Relaxed structures: MgCd5Se3Te3

A uniaxial stress strained MgCd5Se3Te3 along [0001]. Positive strain is tensile. Indices refer to the conventional cell of the ordered crystal (P3m1). The atoms and the rest of the lattice relaxed, so that the only stress is the imposed one.

MgCd5Se3Te3 (P3m1), -1% uniaxial strain along [0001], relaxed in PBEsol (VASP):
{"group": "P3m1", "cell": {"a": 4.455, "c": 21.538}, "sites": [["Cd", "1a", 0, 0, 0.0038], ["Cd", "1a", 0, 0, 0.4963], ["Cd", "1b", "1/3", "2/3", 0.1609], ["Cd", "1c", "2/3", "1/3", 0.3184], ["Cd", "1c", "2/3", "1/3", 0.8474], ["Mg", "1b", "1/3", "2/3", 0.6706], ["Se", "1a", 0, 0, 0.1263], ["Se", "1b", "1/3", "2/3", 0.2834], ["Se", "1c", "2/3", "1/3", 0.9692], ["Te", "1a", 0, 0, 0.6258], ["Te", "1b", "1/3", "2/3", 0.7993], ["Te", "1c", "2/3", "1/3", 0.4485]]}

MgCd5Se3Te3 (P3m1), -0.5% uniaxial strain along [0001], relaxed in PBEsol (VASP):
{"group": "P3m1", "cell": {"a": 4.449, "c": 21.647}, "sites": [["Cd", "1a", 0, 0, 0.004], ["Cd", "1a", 0, 0, 0.4965], ["Cd", "1b", "1/3", "2/3", 0.1612], ["Cd", "1c", "2/3", "1/3", 0.3187], ["Cd", "1c", "2/3", "1/3", 0.8475], ["Mg", "1b", "1/3", "2/3", 0.6708], ["Se", "1a", 0, 0, 0.126], ["Se", "1b", "1/3", "2/3", 0.2832], ["Se", "1c", "2/3", "1/3", 0.9689], ["Te", "1a", 0, 0, 0.6256], ["Te", "1b", "1/3", "2/3", 0.7991], ["Te", "1c", "2/3", "1/3", 0.4483]]}

MgCd5Se3Te3 (P3m1), +0.5% uniaxial strain along [0001], relaxed in PBEsol (VASP):
{"group": "P3m1", "cell": {"a": 4.435, "c": 21.865}, "sites": [["Cd", "1a", 0, 0, 0.0045], ["Cd", "1a", 0, 0, 0.497], ["Cd", "1b", "1/3", "2/3", 0.1617], ["Cd", "1c", "2/3", "1/3", 0.3193], ["Cd", "1c", "2/3", "1/3", 0.8479], ["Mg", "1b", "1/3", "2/3", 0.6712], ["Se", "1a", 0, 0, 0.1255], ["Se", "1b", "1/3", "2/3", 0.2828], ["Se", "1c", "2/3", "1/3", 0.9683], ["Te", "1a", 0, 0, 0.6251], ["Te", "1b", "1/3", "2/3", 0.7987], ["Te", "1c", "2/3", "1/3", 0.448]]}

MgCd5Se3Te3 (P3m1), +1% uniaxial strain along [0001], relaxed in PBEsol (VASP):
{"group": "P3m1", "cell": {"a": 4.428, "c": 21.973}, "sites": [["Cd", "1a", 0, 0, 0.0047], ["Cd", "1a", 0, 0, 0.4972], ["Cd", "1b", "1/3", "2/3", 0.162], ["Cd", "1c", "2/3", "1/3", 0.3196], ["Cd", "1c", "2/3", "1/3", 0.848], ["Mg", "1b", "1/3", "2/3", 0.6713], ["Se", "1a", 0, 0, 0.1253], ["Se", "1b", "1/3", "2/3", 0.2826], ["Se", "1c", "2/3", "1/3", 0.9681], ["Te", "1a", 0, 0, 0.6248], ["Te", "1b", "1/3", "2/3", 0.7985], ["Te", "1c", "2/3", "1/3", 0.4479]]}

MgCd5Se3Te3 (P3m1), +1% uniaxial strain along [0001], other dimensions held, relaxed in PBEsol (VASP):
{"group": "P3m1", "cell": {"a": 4.442, "c": 21.973}, "sites": [["Cd", "1a", 0, 0, 0.0046], ["Cd", "1a", 0, 0, 0.4971], ["Cd", "1b", "1/3", "2/3", 0.1619], ["Cd", "1c", "2/3", "1/3", 0.3195], ["Cd", "1c", "2/3", "1/3", 0.8479], ["Mg", "1b", "1/3", "2/3", 0.6712], ["Se", "1a", 0, 0, 0.1254], ["Se", "1b", "1/3", "2/3", 0.2827], ["Se", "1c", "2/3", "1/3", 0.9681], ["Te", "1a", 0, 0, 0.6249], ["Te", "1b", "1/3", "2/3", 0.7987], ["Te", "1c", "2/3", "1/3", 0.448]]}
